Relaxed structures: GaTaO4

In GaTaO4, one Ta atom in 8 was replaced by Nb, Hf or W. All runs used one cell of 48 atoms, in which the atoms and the lattice relaxed.

GaTaO4 (I41md), relaxed in SOGGA11 (VASP):
{"group": "I4_1md", "cell": {"a": 6.669, "c": 6.028}, "sites": [["Ga", "4a", 0, 0, 0.2474], ["O", "8b", 0, 0.3008, 0.2432], ["O", "8b", 0, 0.3037, 0.7492], ["Ta", "4a", 0, 0, 0.7578]]}

Nb substituting for Ta in GaTaO4 (I41md), 1 in 8, relaxed in r2SCAN (our DFT code):
{"group": "Fmm2", "cell": {"a": 13.119, "b": 13.123, "c": 12.101}, "sites": [["Ga", "4a", 0, 0, 0.1257], ["Ga", "4a", 0, 0, 0.6252], ["Ga", "8b", 0.25, 0.25, 0.3747], ["Ga", "8c", 0, 0.249, 0.4997], ["Ga", "8d", 0.25, 0, 0.7496], ["Nb", "4a", 0, 0, 0.8814], ["O", "8c", 0, 0.0979, 0.7486], ["O", "8c", 0, 0.098, 0.2493], ["O", "8c", 0, 0.1, 0.4964], ["O", "8c", 0, 0.1005, 0.9959], ["O", "8d", 0.1493, 0, 0.1209], ["O", "8d", 0.15, 0, 0.6212], ["O", "8d", 0.1522, 0, 0.374], ["O", "8d", 0.1525, 0, 0.8739], ["O", "16e", 0.0978, 0.2499, 0.1239], ["O", "16e", 0.1003, 0.25, 0.3713], ["O", "16e", 0.25, 0.1497, 0.2461], ["O", "16e", 0.25, 0.1522, 0.999], ["Ta", "4a", 0, 0, 0.3795], ["Ta", "8b", 0.25, 0.25, 0.1297], ["Ta", "8c", 0, 0.2492, 0.7548], ["Ta", "8d", 0.25, 0, 0.0045]]}

Nb substituting for Ta in GaTaO4 (I41md), 1 in 8, relaxed in PBEsol (our DFT code):
{"group": "Fmm2", "cell": {"a": 13.129, "b": 13.133, "c": 12.099}, "sites": [["Ga", "4a", 0, 0, 0.1256], ["Ga", "4a", 0, 0, 0.6252], ["Ga", "8b", 0.25, 0.25, 0.3747], ["Ga", "8c", 0, 0.2491, 0.4997], ["Ga", "8d", 0.2499, 0, 0.7496], ["Nb", "4a", 0, 0, 0.8812], ["O", "8c", 0, 0.0977, 0.7494], ["O", "8c", 0, 0.098, 0.2497], ["O", "8c", 0, 0.1003, 0.496], ["O", "8c", 0, 0.1009, 0.9952], ["O", "8d", 0.1489, 0, 0.1204], ["O", "8d", 0.1497, 0, 0.6208], ["O", "8d", 0.1523, 0, 0.3745], ["O", "8d", 0.1524, 0, 0.8745], ["O", "16e", 0.0977, 0.2499, 0.1244], ["O", "16e", 0.1006, 0.2499, 0.3709], ["O", "16e", 0.2499, 0.1522, 0.9995], ["O", "16e", 0.25, 0.1494, 0.2457], ["Ta", "4a", 0, 0, 0.3794], ["Ta", "8b", 0.25, 0.25, 0.1296], ["Ta", "8c", 0, 0.2492, 0.7547], ["Ta", "8d", 0.2499, 0, 0.0044]]}

Nb substituting for Ta in GaTaO4 (I41md), 1 in 8, relaxed in SOGGA11 (VASP):
{"group": "Fmm2", "cell": {"a": 13.332, "b": 13.347, "c": 12.045}, "sites": [["Ga", "4a", 0, 0, 0.1253], ["Ga", "4a", 0, 0, 0.6251], ["Ga", "8b", 0.25, 0.25, 0.3738], ["Ga", "8c", 0, 0.2476, 0.4985], ["Ga", "8d", 0.2496, 0, 0.7485], ["Nb", "4a", 0, 0, 0.8826], ["O", "8c", 0, 0.0979, 0.7499], ["O", "8c", 0, 0.0986, 0.2498], ["O", "8c", 0, 0.099, 0.497], ["O", "8c", 0, 0.0999, 0.9948], ["O", "8d", 0.1495, 0, 0.121], ["O", "8d", 0.1509, 0, 0.6217], ["O", "8d", 0.1515, 0, 0.8747], ["O", "8d", 0.152, 0, 0.3743], ["O", "16e", 0.0981, 0.25, 0.1242], ["O", "16e", 0.0997, 0.2496, 0.3717], ["O", "16e", 0.2499, 0.1518, 0.9995], ["O", "16e", 0.25, 0.1504, 0.7465], ["Ta", "4a", 0, 0, 0.3782], ["Ta", "8b", 0.25, 0.25, 0.1289], ["Ta", "8c", 0, 0.2482, 0.7539], ["Ta", "8d", 0.2497, 0, 0.0035]]}

Nb substituting for Ta in GaTaO4 (I41md), 1 in 8, relaxed in r2SCAN+D3(BJ) (our DFT code):
{"group": "Fmm2", "cell": {"a": 13.087, "b": 13.091, "c": 12.082}, "sites": [["Ga", "4a", 0, 0, 0.1256], ["Ga", "4a", 0, 0, 0.6251], ["Ga", "8b", 0.25, 0.25, 0.3746], ["Ga", "8c", 0, 0.2491, 0.4996], ["Ga", "8d", 0.25, 0, 0.7495], ["Nb", "4a", 0, 0, 0.8813], ["O", "8c", 0, 0.0979, 0.7485], ["O", "8c", 0, 0.098, 0.2492], ["O", "8c", 0, 0.1001, 0.4965], ["O", "8c", 0, 0.1006, 0.9961], ["O", "8d", 0.1492, 0, 0.1211], ["O", "8d", 0.1498, 0, 0.6214], ["O", "8d", 0.1522, 0, 0.3739], ["O", "8d", 0.1525, 0, 0.8738], ["O", "16e", 0.0978, 0.2499, 0.1238], ["O", "16e", 0.1004, 0.25, 0.3715], ["O", "16e", 0.25, 0.1522, 0.9989], ["O", "16e", 0.25, 0.1496, 0.2463], ["Ta", "4a", 0, 0, 0.3795], ["Ta", "8b", 0.25, 0.25, 0.1297], ["Ta", "8c", 0, 0.2492, 0.7548], ["Ta", "8d", 0.25, 0, 0.0045]]}

Nb substituting for Ta in GaTaO4 (I41md), 1 in 8, relaxed in HSE06 (our DFT code):
{"group": "Fmm2", "cell": {"a": 13.115, "b": 13.122, "c": 12.089}, "sites": [["Ga", "4a", 0, 0, 0.1258], ["Ga", "4a", 0, 0, 0.6253], ["Ga", "8b", 0.25, 0.25, 0.3746], ["Ga", "8c", 0, 0.2489, 0.4996], ["Ga", "8d", 0.2498, 0, 0.7495], ["Nb", "4a", 0, 0, 0.8817], ["O", "8c", 0, 0.0977, 0.7493], ["O", "8c", 0, 0.098, 0.2496], ["O", "8c", 0, 0.0996, 0.4962], ["O", "8c", 0, 0.1001, 0.9951], ["O", "8d", 0.1495, 0, 0.1206], ["O", "8d", 0.1503, 0, 0.621], ["O", "8d", 0.1522, 0, 0.8743], ["O", "8d", 0.1523, 0, 0.3743], ["O", "16e", 0.0977, 0.2498, 0.1242], ["O", "16e", 0.1, 0.2499, 0.3711], ["O", "16e", 0.2499, 0.1522, 0.9993], ["O", "16e", 0.25, 0.15, 0.7459], ["Ta", "4a", 0, 0, 0.3794], ["Ta", "8b", 0.25, 0.25, 0.1297], ["Ta", "8c", 0, 0.249, 0.7548], ["Ta", "8d", 0.2499, 0, 0.0045]]}

Hf substituting for Ta in GaTaO4 (I41md), 1 in 8, relaxed in r2SCAN (our DFT code):
{"group": "Fmm2", "cell": {"a": 13.115, "b": 13.181, "c": 12.142}, "sites": [["Ga", "4a", 0, 0, 0.3775], ["Ga", "4a", 0, 0, 0.8764], ["Ga", "8b", 0.25, 0.25, 0.1253], ["Ga", "8c", 0, 0.2494, 0.7505], ["Ga", "8d", 0.2479, 0, 0.999], ["Hf", "4a", 0, 0, 0.1226], ["O", "8c", 0, 0.1493, 0.3802], ["O", "8c", 0, 0.1507, 0.6256], ["O", "8c", 0, 0.1517, 0.8772], ["O", "8c", 0, 0.157, 0.1263], ["O", "8d", 0.0979, 0, 0.7508], ["O", "8d", 0.1004, 0, 0.2581], ["O", "8d", 0.1017, 0, 0.9965], ["O", "8d", 0.1017, 0, 0.5052], ["O", "16e", 0.15, 0.2494, 0.7533], ["O", "16e", 0.1525, 0.2491, 0.5008], ["O", "16e", 0.2484, 0.1002, 0.1286], ["O", "16e", 0.2496, 0.0989, 0.8751], ["Ta", "4a", 0, 0, 0.6208], ["Ta", "8b", 0.25, 0.25, 0.3701], ["Ta", "8c", 0, 0.2489, 0.996], ["Ta", "8d", 0.2489, 0, 0.245]]}

Hf substituting for Ta in GaTaO4 (I41md), 1 in 8, relaxed in PBEsol (our DFT code):
{"group": "Fmm2", "cell": {"a": 13.125, "b": 13.191, "c": 12.139}, "sites": [["Ga", "4a", 0, 0, 0.3776], ["Ga", "4a", 0, 0, 0.8764], ["Ga", "8b", 0.25, 0.25, 0.1253], ["Ga", "8c", 0, 0.2494, 0.7504], ["Ga", "8d", 0.2478, 0, 0.999], ["Hf", "4a", 0, 0, 0.1226], ["O", "8c", 0, 0.149, 0.381], ["O", "8c", 0, 0.1507, 0.625], ["O", "8c", 0, 0.1514, 0.8773], ["O", "8c", 0, 0.1569, 0.126], ["O", "8d", 0.0979, 0, 0.7504], ["O", "8d", 0.1004, 0, 0.2579], ["O", "8d", 0.1017, 0, 0.997], ["O", "8d", 0.1021, 0, 0.5057], ["O", "16e", 0.1497, 0.2495, 0.7536], ["O", "16e", 0.1526, 0.2492, 0.5003], ["O", "16e", 0.2485, 0.1005, 0.129], ["O", "16e", 0.2494, 0.0988, 0.8745], ["Ta", "4a", 0, 0, 0.6208], ["Ta", "8b", 0.25, 0.25, 0.3702], ["Ta", "8c", 0, 0.2486, 0.996], ["Ta", "8d", 0.2489, 0, 0.2451]]}

Hf substituting for Ta in GaTaO4 (I41md), 1 in 8, relaxed in SOGGA11 (VASP):
{"group": "Fmm2", "cell": {"a": 13.333, "b": 13.4, "c": 12.097}, "sites": [["Ga", "4a", 0, 0, 0.3776], ["Ga", "4a", 0, 0, 0.8766], ["Ga", "8b", 0.25, 0.25, 0.1263], ["Ga", "8c", 0, 0.25, 0.2513], ["Ga", "8d", 0.2469, 0, 0.0004], ["Hf", "4a", 0, 0, 0.1226], ["O", "8c", 0, 0.15, 0.3795], ["O", "8c", 0, 0.1504, 0.6249], ["O", "8c", 0, 0.1524, 0.8771], ["O", "8c", 0, 0.1563, 0.1259], ["O", "8d", 0.0983, 0, 0.75], ["O", "8d", 0.1008, 0, 0.2573], ["O", "8d", 0.1008, 0, 0.9967], ["O", "8d", 0.1013, 0, 0.5047], ["O", "16e", 0.1507, 0.2496, 0.753], ["O", "16e", 0.1521, 0.2492, 0.5004], ["O", "16e", 0.2483, 0.0995, 0.1284], ["O", "16e", 0.2493, 0.0993, 0.8748], ["Ta", "4a", 0, 0, 0.6208], ["Ta", "8b", 0.25, 0.25, 0.3709], ["Ta", "8c", 0, 0.2495, 0.9968], ["Ta", "8d", 0.2489, 0, 0.2462]]}

Hf substituting for Ta in GaTaO4 (I41md), 1 in 8, relaxed in r2SCAN+D3(BJ) (our DFT code):
{"group": "Fmm2", "cell": {"a": 13.084, "b": 13.149, "c": 12.121}, "sites": [["Ga", "4a", 0, 0, 0.3776], ["Ga", "4a", 0, 0, 0.8765], ["Ga", "8b", 0.25, 0.25, 0.1253], ["Ga", "8c", 0, 0.2495, 0.7506], ["Ga", "8d", 0.248, 0, 0.9991], ["Hf", "4a", 0, 0, 0.1226], ["O", "8c", 0, 0.1493, 0.38], ["O", "8c", 0, 0.1507, 0.6257], ["O", "8c", 0, 0.1515, 0.8771], ["O", "8c", 0, 0.1569, 0.1264], ["O", "8d", 0.0979, 0, 0.7509], ["O", "8d", 0.1004, 0, 0.2583], ["O", "8d", 0.1018, 0, 0.505], ["O", "8d", 0.1018, 0, 0.9964], ["O", "16e", 0.1499, 0.2494, 0.7531], ["O", "16e", 0.1525, 0.2491, 0.5009], ["O", "16e", 0.2484, 0.1003, 0.1284], ["O", "16e", 0.2496, 0.0989, 0.8751], ["Ta", "4a", 0, 0, 0.6208], ["Ta", "8b", 0.25, 0.25, 0.3701], ["Ta", "8c", 0, 0.2488, 0.9961], ["Ta", "8d", 0.2489, 0, 0.245]]}

W substituting for Ta in GaTaO4 (I41md), 1 in 8, spin-polarized, relaxed in r2SCAN (our DFT code):
{"group": "Fmm2", "cell": {"a": 13.07, "b": 13.097, "c": 12.136}, "sites": [["Ga", "4a", 0, 0, 0.3769], ["Ga", "4a", 0, 0, 0.8753], ["Ga", "8b", 0.25, 0.25, 0.1254], ["Ga", "8c", 0, 0.2497, 0.7502], ["Ga", "8d", 0.2476, 0, 0.0002], ["O", "8c", 0, 0.148, 0.1269], ["O", "8c", 0, 0.1503, 0.3795], ["O", "8c", 0, 0.1509, 0.8774], ["O", "8c", 0, 0.1534, 0.6256], ["O", "8d", 0.0967, 0, 0.253], ["O", "8d", 0.0973, 0, 0.0013], ["O", "8d", 0.0981, 0, 0.75], ["O", "8d", 0.101, 0, 0.5046], ["O", "16e", 0.1496, 0.2493, 0.2536], ["O", "16e", 0.1522, 0.2491, 0.0013], ["O", "16e", 0.2489, 0.1004, 0.1288], ["O", "16e", 0.2498, 0.0979, 0.8758], ["Ta", "4a", 0, 0, 0.6206], ["Ta", "8b", 0.25, 0.25, 0.3702], ["Ta", "8c", 0, 0.25, 0.4941], ["Ta", "8d", 0.2492, 0, 0.2447], ["W", "4a", 0, 0, 0.1225]]}

W substituting for Ta in GaTaO4 (I41md), 1 in 8, spin-polarized, relaxed in PBEsol (our DFT code):
{"group": "Fmm2", "cell": {"a": 13.083, "b": 13.103, "c": 12.138}, "sites": [["Ga", "4a", 0, 0, 0.3768], ["Ga", "4a", 0, 0, 0.8752], ["Ga", "8b", 0.25, 0.25, 0.1254], ["Ga", "8c", 0, 0.2498, 0.7503], ["Ga", "8d", 0.2481, 0, 0.0004], ["O", "8c", 0, 0.1482, 0.1262], ["O", "8c", 0, 0.1501, 0.3795], ["O", "8c", 0, 0.1504, 0.8781], ["O", "8c", 0, 0.1534, 0.6252], ["O", "8d", 0.0964, 0, 0.2513], ["O", "8d", 0.0973, 0, 0.0029], ["O", "8d", 0.0981, 0, 0.7496], ["O", "8d", 0.1011, 0, 0.5048], ["O", "16e", 0.1493, 0.2494, 0.2541], ["O", "16e", 0.1522, 0.2491, 0.0008], ["O", "16e", 0.2491, 0.1007, 0.1292], ["O", "16e", 0.2499, 0.0977, 0.8754], ["Ta", "4a", 0, 0, 0.6206], ["Ta", "8b", 0.25, 0.25, 0.3703], ["Ta", "8c", 0, 0.2499, 0.4944], ["Ta", "8d", 0.2495, 0, 0.2449], ["W", "4a", 0, 0, 0.1227]]}

W substituting for Ta in GaTaO4 (I41md), 1 in 8, spin-polarized, relaxed in SOGGA11 (VASP):
{"group": "Fmm2", "cell": {"a": 13.297, "b": 13.309, "c": 12.085}, "sites": [["Ga", "4a", 0, 0, 0.3769], ["Ga", "4a", 0, 0, 0.876], ["Ga", "8b", 0.25, 0.25, 0.1262], ["Ga", "8c", 0, 0.25, 0.7518], ["Ga", "8d", 0.2487, 0, 0.0015], ["O", "8c", 0, 0.1478, 0.126], ["O", "8c", 0, 0.1509, 0.8778], ["O", "8c", 0, 0.1512, 0.3787], ["O", "8c", 0, 0.153, 0.6255], ["O", "8d", 0.0967, 0, 0.2507], ["O", "8d", 0.0971, 0, 0.0029], ["O", "8d", 0.0985, 0, 0.7495], ["O", "8d", 0.1, 0, 0.5037], ["O", "16e", 0.1502, 0.2495, 0.2533], ["O", "16e", 0.1518, 0.2493, 0.0006], ["O", "16e", 0.2494, 0.0999, 0.1284], ["O", "16e", 0.2499, 0.0981, 0.8753], ["Ta", "4a", 0, 0, 0.6212], ["Ta", "8b", 0.25, 0.25, 0.3709], ["Ta", "8c", 0, 0.2498, 0.9956], ["Ta", "8d", 0.2494, 0, 0.2455], ["W", "4a", 0, 0, 0.1225]]}

W substituting for Ta in GaTaO4 (I41md), 1 in 8, spin-polarized, relaxed in r2SCAN+D3(BJ) (our DFT code):
{"group": "Fmm2", "cell": {"a": 13.038, "b": 13.064, "c": 12.117}, "sites": [["Ga", "4a", 0, 0, 0.377], ["Ga", "4a", 0, 0, 0.8754], ["Ga", "8b", 0.25, 0.25, 0.1255], ["Ga", "8c", 0, 0.2497, 0.7503], ["Ga", "8d", 0.2476, 0, 0.0003], ["O", "8c", 0, 0.1481, 0.127], ["O", "8c", 0, 0.1502, 0.3793], ["O", "8c", 0, 0.1507, 0.8773], ["O", "8c", 0, 0.1534, 0.6256], ["O", "8d", 0.0967, 0, 0.2531], ["O", "8d", 0.0974, 0, 0.0012], ["O", "8d", 0.0981, 0, 0.7502], ["O", "8d", 0.1011, 0, 0.5045], ["O", "16e", 0.1495, 0.2493, 0.2535], ["O", "16e", 0.1522, 0.2491, 0.0014], ["O", "16e", 0.249, 0.1005, 0.1287], ["O", "16e", 0.2498, 0.0979, 0.8759], ["Ta", "4a", 0, 0, 0.6206], ["Ta", "8b", 0.25, 0.25, 0.3702], ["Ta", "8c", 0, 0.25, 0.4941], ["Ta", "8d", 0.2491, 0, 0.2448], ["W", "4a", 0, 0, 0.1225]]}

W substituting for Ta in GaTaO4 (I41md), 1 in 8, spin-polarized, relaxed in HSE06 (our DFT code):
{"group": "Fmm2", "cell": {"a": 13.069, "b": 13.095, "c": 12.123}, "sites": [["Ga", "4a", 0, 0, 0.3767], ["Ga", "4a", 0, 0, 0.8756], ["Ga", "8b", 0.25, 0.25, 0.1255], ["Ga", "8c", 0, 0.2497, 0.7504], ["Ga", "8d", 0.2474, 0, 0.0004], ["O", "8c", 0, 0.1478, 0.1265], ["O", "8c", 0, 0.1505, 0.3799], ["O", "8c", 0, 0.1512, 0.8777], ["O", "8c", 0, 0.1535, 0.6253], ["O", "8d", 0.0967, 0, 0.2525], ["O", "8d", 0.097, 0, 0.0015], ["O", "8d", 0.098, 0, 0.7497], ["O", "8d", 0.1007, 0, 0.5049], ["O", "16e", 0.1499, 0.2493, 0.2539], ["O", "16e", 0.1522, 0.2491, 0.001], ["O", "16e", 0.249, 0.1001, 0.1291], ["O", "16e", 0.2498, 0.0979, 0.8755], ["Ta", "4a", 0, 0, 0.6204], ["Ta", "8b", 0.25, 0.25, 0.3702], ["Ta", "8c", 0, 0.2499, 0.9942], ["Ta", "8d", 0.2492, 0, 0.2448], ["W", "4a", 0, 0, 0.1225]]}
